Relaxed structures: HfZrO4

In HfZrO4, one Zr atom in 4 was replaced by Ti, Cu or Y. All runs used one cell of 24 atoms, in which the atoms and the lattice relaxed.

Ti substituting for Zr in HfZrO4 (P-4m2), 1 in 4, relaxed in PBEsol (Quantum ESPRESSO):
{"group": "I-4m2", "cell": {"a": 7.155, "c": 10.118}, "sites": [["Hf", "8g", 0.2479, 0.2479, 0.5], ["O", "8i", 0, 0.2136, 0.607], ["O", "8i", 0, 0.2156, 0.1077], ["O", "8i", 0, 0.2736, 0.365], ["O", "8i", 0, 0.2868, 0.8585], ["Ti", "2d", 0, 0.5, 0.75], ["Zr", "2c", 0, 0.5, 0.25], ["Zr", "4e", 0, 0, 0.2523]]}

Cu substituting for Zr in HfZrO4 (P-4m2), 1 in 4, spin-polarized, relaxed in PBEsol (Quantum ESPRESSO):
{"group": "Imm2", "cell": {"a": 6.986, "b": 7.281, "c": 10.279}, "sites": [["Cu", "2a", 0, 0, 0.9641], ["Hf", "8e", 0.2478, 0.2479, 0.2534], ["O", "4c", 0.2204, 0, 0.0999], ["O", "4c", 0.229, 0, 0.6088], ["O", "4c", 0.2367, 0.5, 0.8529], ["O", "4c", 0.2461, 0, 0.8543], ["O", "4d", 0, 0.2442, 0.9105], ["O", "4d", 0, 0.2468, 0.4013], ["O", "4d", 0, 0.2827, 0.6548], ["O", "4d", 0, 0.2941, 0.1617], ["Zr", "2a", 0, 0, 0.4941], ["Zr", "2b", 0, 0.5, 0.0129], ["Zr", "2b", 0, 0.5, 0.5087]]}

Y substituting for Zr in HfZrO4 (P-4m2), 1 in 4, relaxed in PBEsol (Quantum ESPRESSO):
{"group": "I-4m2", "cell": {"a": 7.227, "c": 10.293}, "sites": [["Hf", "8g", 0.2484, 0.2484, 0], ["O", "8i", 0, 0.2305, 0.1376], ["O", "8i", 0, 0.2432, 0.6488], ["O", "8i", 0, 0.2527, 0.4009], ["O", "8i", 0, 0.2716, 0.8975], ["Y", "2c", 0, 0.5, 0.25], ["Zr", "2d", 0, 0.5, 0.75], ["Zr", "4e", 0, 0, 0.2515]]}
